Relaxed structures: LiSn2Cl5

In LiSn2Cl5, every Cl atom was replaced by Br or I. Each began in the structure of LiSn2Cl5, and the atoms and the lattice relaxed within its symmetry.

LiSn2Cl5 (P1), relaxed in PBEsol (our DFT code):
8
Lattice="5.5592 0.0389 -0.1823 2.7254 5.9245 -0.0434 1.5891 1.1047 6.516" pbc="T T T"
Cl 5.94 2.358 0.644
Sn 3.008 2.28 1.463
Cl 3.142 4.889 2.182
Cl 1.956 2.051 4.157
Sn 7.542 4.68 4.607
Cl 4.582 4.642 5.49
Cl 7.522 7.016 6.288
Li 4.415 6.996 6.424

LiSn2Cl5 (P1), relaxed in HSE06 (our DFT code):
8
Lattice="5.6924 -0.0152 -0.327 2.7418 6.1828 0.2411 1.4528 1.5351 6.7905" pbc="T T T"
Li 5.659 0.06 -0.258
Cl 3.241 0.116 -0.095
Cl 6.09 2.315 0.644
Sn 2.984 2.21 1.366
Cl 3.294 5.15 2.557
Cl 1.844 2.55 4.545
Sn 7.694 5.021 4.461
Cl 4.418 5.271 5.967

LiSn2I5 (C2), relaxed in LDA (SIESTA):
{"group": "C2", "cell": {"a": 13.444, "b": 6.174, "c": 9.475, "beta": 134.6}, "sites": [["I", "2b", 0, 0.4339, 0.5], ["I", "4c", 0.1075, 0.9301, 0.8952], ["I", "4c", 0.2062, 0.4352, 0.2865], ["Li", "2b", 0, 0.9455, 0.5], ["Sn", "4c", 0.1911, 0.935, 0.2905]]}

LiSn2I5 (C2), relaxed in optB88-vdW (CP2K):
{"group": "C2", "cell": {"a": 14.074, "b": 6.479, "c": 9.944, "beta": 134.04}, "sites": [["I", "2b", 0, 0.4253, 0.5], ["I", "4c", 0.0976, 0.9217, 0.8898], ["I", "4c", 0.2171, 0.4332, 0.3032], ["Li", "2b", 0, 0.9793, 0.5], ["Sn", "4c", 0.1914, 0.9329, 0.2851]]}

LiSn2Br5 (P-1), held on the lattice of LiSn2Cl5, relaxed in PBEsol (our DFT code):
{"group": "P-1", "cell": {"a": 5.563, "b": 6.522, "c": 6.799, "alpha": 76.15, "beta": 78.27, "gamma": 64.87}, "sites": [["Br", "1h", 0.5, 0.5, 0.5], ["Br", "2i", 0.059, 0.2814, 0.8573], ["Br", "2i", 0.2219, 0.111, 0.3584], ["Li", "1g", 0, 0.5, 0.5], ["Sn", "2i", 0.2616, 0.8336, 0.7678]]}

LiSn2Br5 (P-1), held on the lattice of LiSn2Cl5, relaxed in HSE06 (our DFT code):
{"group": "P-1", "cell": {"a": 5.7, "b": 6.765, "c": 7.116, "alpha": 71.67, "beta": 81.5, "gamma": 66.42}, "sites": [["Br", "1h", 0.5, 0.5, 0.5], ["Br", "2i", 0.0874, 0.2381, 0.8581], ["Br", "2i", 0.2108, 0.1305, 0.3713], ["Li", "1g", 0, 0.5, 0.5], ["Sn", "2i", 0.2491, 0.8242, 0.7684]]}
